Relaxed structures: V2MoAl

A uniaxial stress strained V2MoAl along [110]. Positive strain is tensile. The atoms and the rest of the lattice relaxed, so that the only stress is the imposed one.

V2MoAl (P42/mmc), relaxed in r2SCAN (VASP):
{"group": "P4_2/mmc", "cell": {"a": 4.807, "c": 4.924}, "sites": [["Al", "2c", 0, 0.5, 0], ["Mo", "2f", 0.5, 0.5, 0.25], ["V", "4j", 0, 0.2521, 0.5]]}

V2MoAl (P42/mmc), -0.5% uniaxial strain along [110], relaxed in r2SCAN (VASP):
{"group": "Cccm", "cell": {"a": 6.77, "b": 6.815, "c": 4.929}, "sites": [["Al", "4f", 0.25, 0.25, 0.5], ["Mo", "4b", 0, 0.5, 0.25], ["V", "8l", 0.1273, 0.1254, 0]]}

V2MoAl (P42/mmc), -0.5% uniaxial strain along [110], relaxed in PBEsol (VASP):
{"group": "Cccm", "cell": {"a": 6.715, "b": 6.767, "c": 4.914}, "sites": [["Al", "4f", 0.25, 0.25, 0.5], ["Mo", "4b", 0, 0.5, 0.25], ["V", "8l", 0.1281, 0.126, 0]]}

V2MoAl (P42/mmc), -1% uniaxial strain along [110], relaxed in r2SCAN (VASP):
{"group": "Cccm", "cell": {"a": 6.736, "b": 6.843, "c": 4.931}, "sites": [["Al", "4f", 0.25, 0.25, 0.5], ["Mo", "4b", 0, 0.5, 0.25], ["V", "8l", 0.1286, 0.1243, 0]]}

V2MoAl (P42/mmc), -1% uniaxial strain along [110], relaxed in PBEsol (VASP):
{"group": "Cccm", "cell": {"a": 6.681, "b": 6.787, "c": 4.918}, "sites": [["Al", "4f", 0.25, 0.25, 0.5], ["Mo", "4b", 0, 0.5, 0.25], ["V", "8l", 0.1293, 0.1253, 0]]}

V2MoAl (P42/mmc), -1.5% uniaxial strain along [110], relaxed in r2SCAN (VASP):
{"group": "Cccm", "cell": {"a": 6.702, "b": 6.862, "c": 4.938}, "sites": [["Al", "4f", 0.25, 0.25, 0.5], ["Mo", "4b", 0, 0.5, 0.25], ["V", "8l", 0.1298, 0.1238, 0]]}

V2MoAl (P42/mmc), -1.5% uniaxial strain along [110], relaxed in PBEsol (VASP):
{"group": "Cccm", "cell": {"a": 6.647, "b": 6.804, "c": 4.926}, "sites": [["Al", "4f", 0.25, 0.25, 0.5], ["Mo", "4b", 0, 0.5, 0.25], ["V", "8l", 0.1304, 0.125, 0]]}

V2MoAl (P42/mmc), -1.5% uniaxial strain along [110], other dimensions held, relaxed in r2SCAN (VASP):
{"group": "Cccm", "cell": {"a": 6.702, "b": 6.804, "c": 4.914}, "sites": [["Al", "4f", 0.25, 0.25, 0.5], ["Mo", "4b", 0, 0.5, 0.25], ["V", "8l", 0.1285, 0.1245, 0]]}

V2MoAl (P42/mmc), -1.5% uniaxial strain along [110], other dimensions held, relaxed in PBEsol (VASP):
{"group": "Cccm", "cell": {"a": 6.647, "b": 6.748, "c": 4.907}, "sites": [["Al", "4f", 0.25, 0.25, 0.5], ["Mo", "4b", 0, 0.5, 0.25], ["V", "8l", 0.1293, 0.1257, 0]]}
